Relaxed structures: ZrH

Films of ZrH with (101) faces were cut to different thicknesses. Each has the bulk's composition, and bare surfaces. The in-plane lattice was held at the bulk's, and all atoms relaxed.

The (101) surface of ZrH (P42/mmc), 5.4 Å film, relaxed in PBE (Quantum ESPRESSO):
8
Lattice="5.972 0 0 0 3.2291 0 0 0 17.0752" pbc="T T F"
H 3.224 0 6.344
Zr 1.294 0 7.172
Zr 4.159 1.615 7.311
H 5.333 0 7.892
H 1.373 0 9.183
Zr 2.548 1.615 9.764
Zr 5.412 0 9.903
H 3.482 0 10.731

The (101) surface of ZrH (P42/mmc), 8.2 Å film, relaxed in PBE (Quantum ESPRESSO):
12
Lattice="5.972 0 0 0 3.2291 0 0 0 19.792" pbc="T T F"
H 3.221 0 6.358
Zr 1.309 0 7.186
Zr 4.143 1.615 7.304
H 5.31 0 7.836
H 1.413 0 9.171
Zr 5.466 0 9.896
Zr 2.48 1.615 9.896
H 3.547 0 10.621
H 5.622 0 11.956
Zr 0.817 1.615 12.488
Zr 3.651 0 12.606
H 1.74 0 13.434

The (101) surface of ZrH (P42/mmc), 10.9 Å film, relaxed in PBE (Quantum ESPRESSO):
16
Lattice="5.972 0 0 0 3.2291 0 0 0 22.5088" pbc="T T F"
H 3.217 0 6.356
Zr 1.312 0 7.19
Zr 4.14 1.615 7.299
H 5.306 0 7.83
H 1.41 0 9.184
Zr 5.464 0 9.891
Zr 2.475 1.615 9.901
H 3.534 0 10.591
H 5.653 0 11.918
Zr 3.722 0 12.618
Zr 0.74 1.615 12.607
H 1.804 0 13.325
H 3.88 0 14.679
Zr 5.046 1.615 15.21
Zr 1.903 0 15.318
H 5.969 0 16.152
